Tetragonal CdHgSnGeAs4 from first principles

CdHgSnGeAs4 was derived from Cd2SnGeAs4 (I-42m) by replacing 50% of the Cd by Hg in an ordered pattern.

Method
r2SCAN: meta-GGA DFT (our DFT code), gave the structure
HSE06: hybrid DFT (our DFT code), relaxed for itself
PBEsol: plane-wave DFT (our DFT code), relaxed for itself

Computing times, on virtual CPUs of a shared AMD EPYC server
Method | k-points | One run
r2SCAN (our DFT code) | 8×8×8 | 3.1 min on 1 CPU
PBEsol (our DFT code) | 8×8×8 | 1.8 min on 1 CPU
LAK (VASP) | 8×8×8 | not given
MS1 (VASP) | 8×8×8 | not given
HSE06 (our DFT code) | 7×7×7 | 82 s on 12 CPUs
HSEsol (our DFT code) | 7×7×7 | 70 s on 12 CPUs
One run is the wall time to compute the 8-atom cell from scratch, at fixed geometry with those k-points, plus any analysis of its bands, orbitals and charges, which differs between methods.

HSE06 tends to make a metal's bands too wide and its moments too large, so a GGA is often nearer to measurement. The density of states is a broadened average over interpolated bands, and can be 20% or more from the value at the Fermi level itself.

Structure
data_CdHgSnGeAs4
_symmetry_space_group_name_H-M 'I-4'
_symmetry_Int_Tables_number 82
_cell_length_a 5.913
_cell_length_b 5.913
_cell_length_c 12.301
_cell_angle_alpha 90
_cell_angle_beta 90
_cell_angle_gamma 90
loop_
_atom_site_label
_atom_site_fract_x
_atom_site_fract_y
_atom_site_fract_z
Ge1 0 0 0.5
As1 0.2638 0.2646 0.1211
Hg1 0.5 0 0.25
Cd1 0 0.5 0.25
Sn1 0 0 0

Stability
At 0 K, r2SCAN finds no imaginary vibration at the zone centre.

Properties
Formation energy (eV/atom): r2SCAN gives −0.064, HSE06 gives −0.077, PBEsol gives 0.009
Volume per atom (Å³): r2SCAN gives 26.88, HSE06 gives 26.86, PBEsol gives 26.57
Bulk modulus (GPa): PBEsol gives 57
Density of states within 0.4 eV of E_F (states/eV per atom): r2SCAN gives 0.13, HSE06 gives 0.06, PBEsol gives 0.18
Shear modulus (GPa): PBEsol gives 23
Debye temperature from elasticity (K): PBEsol gives 212

It has no band gap in r2SCAN. It has none in HSE06 or HSEsol either.